Relaxed structures: ScSn2BiO6

Biaxial strain was applied to ScSn2BiO6 in the (001) plane. Positive strain is tensile. Indices refer to the conventional cell of the ordered crystal (Imm2). The atoms and the rest of the lattice relaxed, so that the only stress is the imposed one.

ScSn2BiO6 (Imm2), unstable to distortion according to a learned potential, relaxed in PBE (VASP):
{"group": "Imm2", "cell": {"a": 5.983, "b": 8.27, "c": 6.25}, "sites": [["Bi", "2b", 0, 0.5, 0.9947], ["O", "4c", 0.2217, 0, 0.7079], ["O", "4c", 0.2379, 0.5, 0.7407], ["O", "4d", 0, 0.2428, 0.9529], ["Sc", "2a", 0, 0, 0.0505], ["Sn", "4d", 0, 0.2206, 0.6007]]}

ScSn2BiO6 (Imm2), -1.5% biaxial strain in the (001) plane, relaxed in PBE (VASP):
{"group": "Imm2", "cell": {"a": 5.893, "b": 8.146, "c": 6.37}, "sites": [["Bi", "2b", 0, 0.5, 0.9949], ["O", "4c", 0.2243, 0, 0.7069], ["O", "4c", 0.2379, 0.5, 0.7418], ["O", "4d", 0, 0.2414, 0.9498], ["Sc", "2a", 0, 0, 0.0518], ["Sn", "4d", 0, 0.2239, 0.603]]}

ScSn2BiO6 (Imm2), -3% biaxial strain in the (001) plane, relaxed in PBE (VASP):
{"group": "Imm2", "cell": {"a": 5.803, "b": 8.022, "c": 6.547}, "sites": [["Bi", "2b", 0, 0.5, 0.9931], ["O", "4c", 0.2277, 0, 0.7035], ["O", "4c", 0.2385, 0.5, 0.7439], ["O", "4d", 0, 0.2391, 0.9457], ["Sc", "2a", 0, 0, 0.0558], ["Sn", "4d", 0, 0.226, 0.6072]]}

ScSn2BiO6 (Imm2), -4.5% biaxial strain in the (001) plane, relaxed in PBE (VASP):
{"group": "Imm2", "cell": {"a": 5.714, "b": 7.898, "c": 6.884}, "sites": [["Bi", "2b", 0, 0.5, 0.9859], ["O", "4c", 0.2337, 0, 0.6928], ["O", "4c", 0.2403, 0.5, 0.7488], ["O", "4d", 0, 0.2337, 0.9405], ["Sc", "2a", 0, 0, 0.0667], ["Sn", "4d", 0, 0.2256, 0.6164]]}

ScSn2BiO6 (Imm2), -4.5% biaxial strain in the (001) plane, other dimensions held, relaxed in PBE (VASP):
{"group": "Imm2", "cell": {"a": 5.714, "b": 7.898, "c": 6.249}, "sites": [["Bi", "2b", 0, 0.5, 0.008], ["O", "4c", 0.2231, 0, 0.719], ["O", "4c", 0.2338, 0.5, 0.7389], ["O", "4d", 0, 0.2435, 0.9481], ["Sc", "2a", 0, 0, 0.0406], ["Sn", "4d", 0, 0.2389, 0.5945]]}
